Relaxed structures: BaAl2GaSi

In BaAl2GaSi, every Ba atom was replaced by Ca, Sr or Eu. Each began in the structure of BaAl2GaSi, and the atoms and the lattice relaxed within its symmetry.

BaAl2GaSi (I4mm), relaxed in PBEsol (our DFT code):
{"group": "I4mm", "cell": {"a": 4.452, "c": 10.729}, "sites": [["Al", "4b", 0, 0.5, 0.2521], ["Ba", "2a", 0, 0, 0], ["Ga", "2a", 0, 0, 0.6225], ["Si", "2a", 0, 0, 0.3795]]}

BaAl2GaSi (I4mm), relaxed in vdW-DF3-opt2 (Quantum ESPRESSO):
{"group": "I4mm", "cell": {"a": 4.507, "c": 10.729}, "sites": [["Al", "4b", 0, 0.5, 0.2522], ["Ba", "2a", 0, 0, 0.0003], ["Ga", "2a", 0, 0, 0.6238], ["Si", "2a", 0, 0, 0.3778]]}

BaAl2GaSi (I4mm), relaxed in LDA+U (VASP):
{"group": "I4mm", "cell": {"a": 4.427, "c": 10.592}, "sites": [["Al", "4b", 0, 0.5, 0.2518], ["Ba", "2a", 0, 0, 0.9999], ["Ga", "2a", 0, 0, 0.6228], ["Si", "2a", 0, 0, 0.3799]]}

BaAl2GaSi (I4mm), relaxed in rev-vdW-DF2 (CP2K):
{"group": "I4mm", "cell": {"a": 4.522, "c": 10.829}, "sites": [["Al", "4b", 0, 0.5, 0.2524], ["Ba", "2a", 0, 0, 0.0005], ["Ga", "2a", 0, 0, 0.6235], ["Si", "2a", 0, 0, 0.3773]]}

CaAl2GaSi (I4mm), relaxed in LDA+U (VASP):
{"group": "I4mm", "cell": {"a": 4.156, "c": 10.715}, "sites": [["Al", "4b", 0, 0.5, 0.2512], ["Ca", "2a", 0, 0, 0.001], ["Ga", "2a", 0, 0, 0.6146], ["Si", "2a", 0, 0, 0.3882]]}

CaAl2GaSi (I4mm), relaxed in r2SCAN (VASP):
{"group": "I4mm", "cell": {"a": 4.24, "c": 10.738}, "sites": [["Al", "4b", 0, 0.5, 0.2516], ["Ca", "2a", 0, 0, 0.0012], ["Ga", "2a", 0, 0, 0.6165], ["Si", "2a", 0, 0, 0.3855]]}

CaAl2GaSi (I4mm), relaxed in HSE06 (our DFT code):
{"group": "I4mm", "cell": {"a": 4.206, "c": 10.998}, "sites": [["Al", "4b", 0, 0.5, 0.2515], ["Ca", "2a", 0, 0, 0.0015], ["Ga", "2a", 0, 0, 0.6147], ["Si", "2a", 0, 0, 0.387]]}

SrAl2GaSi (I4mm), relaxed in vdW-DF3-opt2 (Quantum ESPRESSO):
{"group": "I4mm", "cell": {"a": 4.375, "c": 10.702}, "sites": [["Al", "4b", 0, 0.5, 0.2519], ["Ga", "2a", 0, 0, 0.6199], ["Si", "2a", 0, 0, 0.3819], ["Sr", "2a", 0, 0, 0.0006]]}

SrAl2GaSi (I4mm), relaxed in LDA+U (VASP):
{"group": "I4mm", "cell": {"a": 4.291, "c": 10.652}, "sites": [["Al", "4b", 0, 0.5, 0.2515], ["Ga", "2a", 0, 0, 0.6189], ["Si", "2a", 0, 0, 0.3839], ["Sr", "2a", 0, 0, 0.0004]]}

SrAl2GaSi (I4mm), relaxed in r2SCAN (VASP):
{"group": "I4mm", "cell": {"a": 4.373, "c": 10.74}, "sites": [["Al", "4b", 0, 0.5, 0.2518], ["Ga", "2a", 0, 0, 0.6208], ["Si", "2a", 0, 0, 0.381], ["Sr", "2a", 0, 0, 0.0008]]}

SrAl2GaSi (I4mm), relaxed in HSE06 (our DFT code):
{"group": "I4mm", "cell": {"a": 4.309, "c": 11.075}, "sites": [["Al", "4b", 0, 0.5, 0.2516], ["Ga", "2a", 0, 0, 0.6183], ["Si", "2a", 0, 0, 0.3836], ["Sr", "2a", 0, 0, 0.001]]}

SrAl2GaSi (I4mm), relaxed in rev-vdW-DF2 (CP2K):
{"group": "I4mm", "cell": {"a": 4.407, "c": 10.718}, "sites": [["Al", "4b", 0, 0.5, 0.2521], ["Ga", "2a", 0, 0, 0.6206], ["Si", "2a", 0, 0, 0.3808], ["Sr", "2a", 0, 0, 0.0007]]}

EuAl2GaSi (I4mm), spin-polarized, relaxed in LDA+U (VASP):
{"group": "I4mm", "cell": {"a": 4.185, "c": 10.786}, "sites": [["Al", "4b", 0, 0.5, 0.2514], ["Eu", "2a", 0, 0, 0.9998], ["Ga", "2a", 0, 0, 0.6157], ["Si", "2a", 0, 0, 0.3878]]}

EuAl2GaSi (I4mm), spin-polarized, relaxed in r2SCAN (VASP):
{"group": "I4mm", "cell": {"a": 4.235, "c": 10.806}, "sites": [["Al", "4b", 0, 0.5, 0.2518], ["Eu", "2a", 0, 0, 0.9995], ["Ga", "2a", 0, 0, 0.6168], ["Si", "2a", 0, 0, 0.3863]]}

EuAl2GaSi (I4mm), spin-polarized, relaxed in HSE06 (our DFT code):
{"group": "I4mm", "cell": {"a": 4.267, "c": 10.948}, "sites": [["Al", "4b", 0, 0.5, 0.2517], ["Eu", "2a", 0, 0, 0.0002], ["Ga", "2a", 0, 0, 0.6168], ["Si", "2a", 0, 0, 0.3857]]}

CaAl2GaSi (I4mm), held on the lattice of BaAl2GaSi, relaxed in PBEsol (our DFT code):
{"group": "I4mm", "cell": {"a": 4.452, "c": 10.731}, "sites": [["Al", "4b", 0, 0.5, 0.2523], ["Ca", "2a", 0, 0, 0.001], ["Ga", "2a", 0, 0, 0.6186], ["Si", "2a", 0, 0, 0.382]]}

CaAl2GaSi (I4mm), held on the lattice of BaAl2GaSi, relaxed in LDA+U (VASP):
{"group": "I4mm", "cell": {"a": 4.428, "c": 10.587}, "sites": [["Al", "4b", 0, 0.5, 0.2519], ["Ca", "2a", 0, 0, 0.0009], ["Ga", "2a", 0, 0, 0.619], ["Si", "2a", 0, 0, 0.3824]]}

CaAl2GaSi (I4mm), held on the lattice of BaAl2GaSi, relaxed in r2SCAN (VASP):
{"group": "I4mm", "cell": {"a": 4.445, "c": 11.113}, "sites": [["Al", "4b", 0, 0.5, 0.2518], ["Ca", "2a", 0, 0, 0.0011], ["Ga", "2a", 0, 0, 0.6198], ["Si", "2a", 0, 0, 0.3816]]}

CaAl2GaSi (I4mm), held on the lattice of BaAl2GaSi, relaxed in HSE06 (our DFT code):
{"group": "I4mm", "cell": {"a": 4.512, "c": 10.726}, "sites": [["Al", "4b", 0, 0.5, 0.2525], ["Ca", "2a", 0, 0, 0.0008], ["Ga", "2a", 0, 0, 0.6192], ["Si", "2a", 0, 0, 0.3811]]}
